Crystal record: Ni2Co3Al3 (P4mm)

This crystal was derived from Ni2Cu3Al3 (P4mm; itself made from Cu by substitution) by replacing Cu by Co.

Structure relaxed by PBEsol in a DFT program. Relaxed separately: the machine-learned potential MACE-MPA-0.

Computing times, on virtual CPUs of a shared Intel Xeon (Granite Rapids) server
Method | k-points | One run
PBEsol | 12×12×4 | 2.2 min on 6 CPUs
MACE-MPA-0 | n/a | under 1 s on 1 CPU
One run is the wall time to compute the 8-atom cell from scratch, at fixed geometry with those k-points, plus any analysis of its bands, orbitals and charges, which differs between methods.

A machine-learned potential finds that this structure, once disturbed, distorts and gains at least 35 meV per atom. The density of states is a broadened average over interpolated bands, and can be 20% or more from the value at the Fermi level itself. The spins were started parallel, and another order may lie lower.

The crystal is tetragonal (P4mm). Its primitive cell in extended XYZ format, in Å:
8
Lattice="2.922 0 0 0 2.922 0 0 0 10.8438" pbc="T T T"
Al 0 0 0.024
Al 0 0 5.172
Al 1.461 1.461 6.976
Ni 0 0 2.642
Ni 0 0 8.133
Co 1.461 1.461 1.428
Co 1.461 1.461 3.999
Co 1.461 1.461 9.579

At 0 K, MACE-MPA-0 finds almost no stiffness against one strain.

Property | Method and value
Formation energy (eV/atom) | PBEsol gives −0.216, MACE-MPA-0 gives −0.225
Spin moment per atom (μB) | PBEsol gives 0.42
Volume per atom (Å³) | PBEsol gives 11.57, MACE-MPA-0 gives 11.95
Density of states at E_F (states/eV per atom) | PBEsol gives 0.96

It has no band gap in PBEsol, and the states at the Fermi level are mainly Co d and Ni d. r2SCAN in a DFT program has no result, as it didn't converge within the allowed steps. The force field EAM has no result, as it relaxes the parent to another structure.